Pd2Cu2InGa (P-6m2)

This crystal was derived from Ni2Cu2InGa (P-6m2; itself made from Ni2In by substitution) by replacing Ni by Pd.

Method
PBE: plane-wave DFT (Quantum ESPRESSO), gave the structure
MACE-MPA-0: machine-learned potential, relaxed for itself

Computing times, on virtual CPUs of a shared server
Method | k-points | One run
PBE (Quantum ESPRESSO) | 11×11×7 | 1.8 min on 6 CPUs
revTPSS (VASP) | 11×11×7 | not given
MACE-MPA-0 | n/a | under 1 s on 1 CPU
One run is the wall time to compute the 6-atom cell from scratch, at fixed geometry with those k-points, plus any analysis of its bands, orbitals and charges, which differs between methods.

A machine-learned potential finds that this structure, once disturbed, distorts and gains at least 20 meV per atom. The density of states is a broadened average over interpolated bands, and can be 20% or more from the value at the Fermi level itself.

Structure
The crystal is hexagonal (P-6m2). Its primitive cell in fractional coordinates:
a, b, c = 4.329, 4.329, 5.564 Å; α, β, γ = 90°, 90°, 120°
Pd 0 0 0.2546
Pd 0 0 0.7454
Cu 0.6667 0.3333 0.5
Cu 0.3333 0.6667 0
Ga 0.3333 0.6667 0.5
In 0.6667 0.3333 0

Properties
Property | PBE | MACE-MPA-0
Formation energy (eV/atom) | −0.287 | −0.290
Volume per atom (Å³) | 15.05 | 15.19
Bulk modulus (GPa) | n/a | 126
Density of states at E_F (states/eV per atom) | 0.37 | n/a

It has no band gap in PBE.

Stability
At 0 K, MACE-MPA-0 finds it unstable, with imaginary vibration at the zone centre (down to 54i cm⁻¹).